Relaxed structures: Ta2Nb3N5

One point defect at a time was put into Ta2Nb3N5: N vacancy (site 1 of 3); N vacancy (site 3 of 3); Nb vacancy (site 2 of 2). The perfect cell has 40 atoms. Its lattice was held, and the atoms relaxed.

Ta2Nb3N5 (P-6m2), relaxed in r2SCAN:
{"group": "P-6m2", "cell": {"a": 2.946, "c": 14.401}, "sites": [["N", "1b", 0, 0, 0.5], ["N", "2g", 0, 0, 0.1008], ["N", "2g", 0, 0, 0.2991], ["Nb", "1c", "1/3", "2/3", 0], ["Nb", "2h", "1/3", "2/3", 0.4001], ["Ta", "2h", "1/3", "2/3", 0.2]]}

Ta2Nb3N5 (P-6m2), relaxed in r2SCAN+D3(BJ)-ATM:
{"group": "P-6m2", "cell": {"a": 2.941, "c": 14.377}, "sites": [["N", "1b", 0, 0, 0.5], ["N", "2g", 0, 0, 0.1008], ["N", "2g", 0, 0, 0.2991], ["Nb", "1c", "1/3", "2/3", 0], ["Nb", "2h", "1/3", "2/3", 0.4001], ["Ta", "2h", "1/3", "2/3", 0.2]]}

A neutral N vacancy (site 1 of 3) in Ta2Nb3N5 (P-6m2), 40-atom cell, relaxed in r2SCAN:
{"group": "P3m1", "cell": {"a": 5.893, "c": 14.401}, "sites": [["N", "1a", 0, 0, 0.1014], ["N", "1a", 0, 0, 0.2985], ["N", "1a", 0, 0, 0.4989], ["N", "1a", 0, 0, 0.9008], ["N", "3d", 0.0001, 0.5, 0.1009], ["N", "3d", 0.0001, 0.5001, 0.299], ["N", "3d", 0.0004, 0.5002, 0.4998], ["N", "3d", 0.0004, 0.5002, 0.8992], ["N", "3d", 0.0013, 0.5007, 0.7011], ["Nb", "1c", "2/3", "1/3", 0.0008], ["Nb", "1c", "2/3", "1/3", 0.3994], ["Nb", "1c", "2/3", "1/3", 0.6002], ["Nb", "3d", 0.1663, 0.3327, 0.0005], ["Nb", "3d", 0.1664, 0.3328, 0.3997], ["Nb", "3d", 0.1665, 0.3331, 0.5983], ["Ta", "1c", "2/3", "1/3", 0.2001], ["Ta", "1c", "2/3", "1/3", 0.7996], ["Ta", "3d", 0.1665, 0.333, 0.8016], ["Ta", "3d", 0.1667, 0.3334, 0.2001]]}

A neutral N vacancy (site 1 of 3) in Ta2Nb3N5 (P-6m2), 40-atom cell, relaxed in PBE:
{"group": "P3m1", "cell": {"a": 5.914, "c": 14.447}, "sites": [["N", "1a", 0, 0, 0.1011], ["N", "1a", 0, 0, 0.2989], ["N", "1a", 0, 0, 0.4996], ["N", "1a", 0, 0, 0.9003], ["N", "3d", 0.0001, 0.5, 0.1007], ["N", "3d", 0.0002, 0.5001, 0.2993], ["N", "3d", 0.0004, 0.5002, 0.4997], ["N", "3d", 0.0004, 0.5002, 0.8994], ["N", "3d", 0.001, 0.5005, 0.7007], ["Nb", "1c", "2/3", "1/3", 0.0007], ["Nb", "1c", "2/3", "1/3", 0.3995], ["Nb", "1c", "2/3", "1/3", 0.6001], ["Nb", "3d", 0.1664, 0.3327, 0.0003], ["Nb", "3d", 0.1664, 0.3329, 0.3999], ["Nb", "3d", 0.1668, 0.3336, 0.5984], ["Ta", "1c", "2/3", "1/3", 0.2001], ["Ta", "1c", "2/3", "1/3", 0.7995], ["Ta", "3d", 0.1666, 0.3332, 0.8013], ["Ta", "3d", 0.1667, 0.3334, 0.2001]]}

A neutral N vacancy (site 1 of 3) in Ta2Nb3N5 (P-6m2), 40-atom cell, relaxed in r2SCAN+D3(BJ)-ATM:
{"group": "P3m1", "cell": {"a": 5.881, "c": 14.377}, "sites": [["N", "1a", 0, 0, 0.1013], ["N", "1a", 0, 0, 0.2986], ["N", "1a", 0, 0, 0.499], ["N", "1a", 0, 0, 0.9007], ["N", "3d", 0.0001, 0.5, 0.1009], ["N", "3d", 0.0001, 0.5001, 0.299], ["N", "3d", 0.0004, 0.5002, 0.4998], ["N", "3d", 0.0004, 0.5002, 0.8992], ["N", "3d", 0.0013, 0.5006, 0.701], ["Nb", "1c", "2/3", "1/3", 0.0008], ["Nb", "1c", "2/3", "1/3", 0.3994], ["Nb", "1c", "2/3", "1/3", 0.6002], ["Nb", "3d", 0.1663, 0.3327, 0.0004], ["Nb", "3d", 0.1664, 0.3328, 0.3997], ["Nb", "3d", 0.1665, 0.333, 0.5984], ["Ta", "1c", "2/3", "1/3", 0.2001], ["Ta", "1c", "2/3", "1/3", 0.7996], ["Ta", "3d", 0.1665, 0.3329, 0.8015], ["Ta", "3d", 0.1667, 0.3334, 0.2001]]}

A neutral N vacancy (site 3 of 3) in Ta2Nb3N5 (P-6m2), 40-atom cell, relaxed in r2SCAN:
{"group": "P-6m2", "cell": {"a": 5.893, "c": 14.401}, "sites": [["N", "2g", 0, 0, 0.1004], ["N", "2g", 0, 0, 0.2976], ["N", "3k", 0.0009, 0.5004, 0.5], ["N", "6n", 0.0001, 0.5001, 0.1008], ["N", "6n", 0.0005, 0.5003, 0.2985], ["Nb", "1e", "2/3", "1/3", 0], ["Nb", "2i", "2/3", "1/3", 0.4004], ["Nb", "3j", 0.1667, 0.3334, 0], ["Nb", "6n", 0.1664, 0.3328, 0.3983], ["Ta", "2i", "2/3", "1/3", 0.1993], ["Ta", "6n", 0.1664, 0.3328, 0.1996]]}

A neutral N vacancy (site 3 of 3) in Ta2Nb3N5 (P-6m2), 40-atom cell, relaxed in PBE:
{"group": "P-6m2", "cell": {"a": 5.914, "c": 14.447}, "sites": [["N", "2g", 0, 0, 0.1002], ["N", "2g", 0, 0, 0.2988], ["N", "3k", 0.0004, 0.5002, 0.5], ["N", "6n", 0.0002, 0.5001, 0.1007], ["N", "6n", 0.0005, 0.5002, 0.2989], ["Nb", "1e", "2/3", "1/3", 0], ["Nb", "2i", "2/3", "1/3", 0.4005], ["Nb", "3j", 0.1667, 0.3334, 0], ["Nb", "6n", 0.1668, 0.3335, 0.3987], ["Ta", "2i", "2/3", "1/3", 0.1993], ["Ta", "6n", 0.1664, 0.3328, 0.1998]]}

A neutral N vacancy (site 3 of 3) in Ta2Nb3N5 (P-6m2), 40-atom cell, relaxed in r2SCAN+D3(BJ)-ATM:
{"group": "P-6m2", "cell": {"a": 5.881, "c": 14.377}, "sites": [["N", "2g", 0, 0, 0.1004], ["N", "2g", 0, 0, 0.2978], ["N", "3k", 0.0008, 0.5004, 0.5], ["N", "6n", 0.0002, 0.5001, 0.1008], ["N", "6n", 0.0005, 0.5002, 0.2986], ["Nb", "1e", "2/3", "1/3", 0], ["Nb", "2i", "2/3", "1/3", 0.4004], ["Nb", "3j", 0.1667, 0.3334, 0], ["Nb", "6n", 0.1664, 0.3328, 0.3984], ["Ta", "2i", "2/3", "1/3", 0.1993], ["Ta", "6n", 0.1664, 0.3328, 0.1997]]}

A neutral Nb vacancy (site 2 of 2) in Ta2Nb3N5 (P-6m2), 40-atom cell, relaxed in r2SCAN:
{"group": "P3m1", "cell": {"a": 5.893, "c": 14.401}, "sites": [["N", "1b", "1/3", "2/3", 0.1011], ["N", "1b", "1/3", "2/3", 0.3019], ["N", "1b", "1/3", "2/3", 0.497], ["N", "1b", "1/3", "2/3", 0.7009], ["N", "1b", "1/3", "2/3", 0.8991], ["N", "3d", 0.3314, 0.1657, 0.1031], ["N", "3d", 0.3321, 0.166, 0.8991], ["N", "3d", 0.3322, 0.1661, 0.6988], ["N", "3d", 0.3502, 0.1751, 0.2982], ["N", "3d", 0.3505, 0.1752, 0.5008], ["Nb", "1a", 0, 0, 0.002], ["Nb", "1a", 0, 0, 0.5891], ["Nb", "3d", 0.0001, 0.5001, 0.0008], ["Nb", "3d", 0.5016, 0.0033, 0.5986], ["Nb", "3d", 0.5053, 0.0106, 0.4001], ["Ta", "1a", 0, 0, 0.2111], ["Ta", "1a", 0, 0, 0.7978], ["Ta", "3d", 0.0003, 0.5001, 0.7991], ["Ta", "3d", 0.5015, 0.0029, 0.2012]]}

A neutral Nb vacancy (site 2 of 2) in Ta2Nb3N5 (P-6m2), 40-atom cell, relaxed in PBE:
{"group": "P3m1", "cell": {"a": 5.914, "c": 14.447}, "sites": [["N", "1b", "1/3", "2/3", 0.1008], ["N", "1b", "1/3", "2/3", 0.3019], ["N", "1b", "1/3", "2/3", 0.4972], ["N", "1b", "1/3", "2/3", 0.7007], ["N", "1b", "1/3", "2/3", 0.8993], ["N", "3d", 0.3314, 0.1657, 0.1028], ["N", "3d", 0.332, 0.166, 0.8993], ["N", "3d", 0.3322, 0.1661, 0.6986], ["N", "3d", 0.3505, 0.1753, 0.2982], ["N", "3d", 0.3507, 0.1754, 0.5011], ["Nb", "1a", 0, 0, 0.002], ["Nb", "1a", 0, 0, 0.5891], ["Nb", "3d", 0.0001, 0.5001, 0.0008], ["Nb", "3d", 0.5017, 0.0033, 0.5985], ["Nb", "3d", 0.5051, 0.0101, 0.4003], ["Ta", "1a", 0, 0, 0.2111], ["Ta", "1a", 0, 0, 0.7978], ["Ta", "3d", 0.0003, 0.5001, 0.7991], ["Ta", "3d", 0.5014, 0.0029, 0.2012]]}

A neutral Nb vacancy (site 2 of 2) in Ta2Nb3N5 (P-6m2), 40-atom cell, relaxed in r2SCAN+D3(BJ)-ATM:
{"group": "P3m1", "cell": {"a": 5.881, "c": 14.377}, "sites": [["N", "1b", "1/3", "2/3", 0.1011], ["N", "1b", "1/3", "2/3", 0.3019], ["N", "1b", "1/3", "2/3", 0.497], ["N", "1b", "1/3", "2/3", 0.7008], ["N", "1b", "1/3", "2/3", 0.8991], ["N", "3d", 0.3313, 0.1656, 0.1031], ["N", "3d", 0.3321, 0.166, 0.8991], ["N", "3d", 0.3321, 0.166, 0.6988], ["N", "3d", 0.3499, 0.175, 0.2983], ["N", "3d", 0.3501, 0.1751, 0.5008], ["Nb", "1a", 0, 0, 0.002], ["Nb", "1a", 0, 0, 0.5891], ["Nb", "3d", 0.0001, 0.5001, 0.0008], ["Nb", "3d", 0.5016, 0.0032, 0.5986], ["Nb", "3d", 0.5052, 0.0104, 0.4002], ["Ta", "1a", 0, 0, 0.2112], ["Ta", "1a", 0, 0, 0.7978], ["Ta", "3d", 0.0003, 0.5001, 0.7991], ["Ta", "3d", 0.5014, 0.0029, 0.2012]]}
